Relaxed structures: NbW2CN2

In NbW2CN2, every W atom was replaced by Mo or Ta. Each began in the structure of NbW2CN2, and the atoms and the lattice relaxed within its symmetry.

NbW2CN2 (P-6m2), relaxed in PBEsol (VASP):
{"group": "P-6m2", "cell": {"a": 2.899, "c": 8.51}, "sites": [["C", "1e", "2/3", "1/3", 0], ["N", "2i", "2/3", "1/3", 0.3282], ["Nb", "1b", 0, 0, 0.5], ["W", "2g", 0, 0, 0.1645]]}

NbW2CN2 (P-6m2), relaxed in r2SCAN (VASP):
{"group": "P-6m2", "cell": {"a": 2.913, "c": 8.573}, "sites": [["C", "1e", "2/3", "1/3", 0], ["N", "2i", "2/3", "1/3", 0.3247], ["Nb", "1b", 0, 0, 0.5], ["W", "2g", 0, 0, 0.1632]]}

NbW2CN2 (P-6m2), relaxed in AM05 (SIESTA):
{"group": "P-6m2", "cell": {"a": 2.896, "c": 8.507}, "sites": [["C", "1e", "2/3", "1/3", 0], ["N", "2i", "2/3", "1/3", 0.3278], ["Nb", "1b", 0, 0, 0.5], ["W", "2g", 0, 0, 0.1643]]}

NbTa2CN2 (P-6m2), relaxed in r2SCAN (VASP):
{"group": "P-6m2", "cell": {"a": 2.987, "c": 8.634}, "sites": [["C", "1e", "2/3", "1/3", 0], ["N", "2i", "2/3", "1/3", 0.3333], ["Nb", "1b", 0, 0, 0.5], ["Ta", "2g", 0, 0, 0.1641]]}

NbTa2CN2 (P-6m2), relaxed in AM05 (SIESTA):
{"group": "P-6m2", "cell": {"a": 2.957, "c": 8.555}, "sites": [["C", "1e", "2/3", "1/3", 0], ["N", "2i", "2/3", "1/3", 0.3353], ["Nb", "1b", 0, 0, 0.5], ["Ta", "2g", 0, 0, 0.165]]}

NbTa2CN2 (P-6m2), held on the lattice of NbW2CN2, relaxed in PBEsol (VASP):
{"group": "P-6m2", "cell": {"a": 2.899, "c": 8.51}, "sites": [["C", "1e", "2/3", "1/3", 0], ["N", "2i", "2/3", "1/3", 0.3359], ["Nb", "1b", 0, 0, 0.5], ["Ta", "2g", 0, 0, 0.1656]]}
